Crystal record: Ta3W3N4 (P4mm)

Ta3W3N4 was built from Nb3W3N4 (P4mm; itself made from Ta3Mo3N4 by substitution) by replacing Nb by Ta.

How was it computed?
Structure relaxed by PBEsol in the program VASP. Relaxed separately: the machine-learned potential PET-OMAD-S.

Computing times, on virtual CPUs of a shared server
Method | k-points | One run
PBEsol (VASP) | 10×10×3 | 4.8 min on 2 CPUs
r2SCAN (VASP) | 10×10×3 | 4.1 min on 6 CPUs
PET-OMAD-S | n/a | under 1 s on 1 CPU
One run is the wall time to compute the 10-atom cell from scratch, at fixed geometry with those k-points, plus any analysis of its bands, orbitals and charges, which differs between methods.

The density of states is a broadened average over interpolated bands, and can be 20% or more from the value at the Fermi level itself.

What does the calculation predict?
Method | Formation energy (eV/atom) | Volume per atom (Å³) | Bulk modulus (GPa) | Density of states at E_F (states/eV per atom)
PBEsol | −0.804 | 11.50 | n/a | 0.28
PET-OMAD-S | −0.837 | 11.47 | 330 | n/a

It has no band gap in PBEsol, and the states at the Fermi level are mainly W d and Ta d.

What is known of its stability?
At 0 K, PET-OMAD-S finds it unstable, with imaginary vibration in a supercell of 40 atoms (down to 65i cm⁻¹).

Where are the atoms?
The crystal is tetragonal, P4mm (No. 99), with a = 3.021 Å, c = 12.597 Å. Its sites are N 1b (1/2, 1/2, 0.3215), 1a (0, 0, 0.8262), 1a (0, 0, 0.1751), 1b (1/2, 1/2, 0.6759); Ta 1a (0, 0, 0.6473), 1a (0, 0, 0.3526), 1b (1/2, 1/2, 0.8514); W 1a (0, 0, 0.0033), 1b (1/2, 1/2, 0.4998), 1b (1/2, 1/2, 0.1469).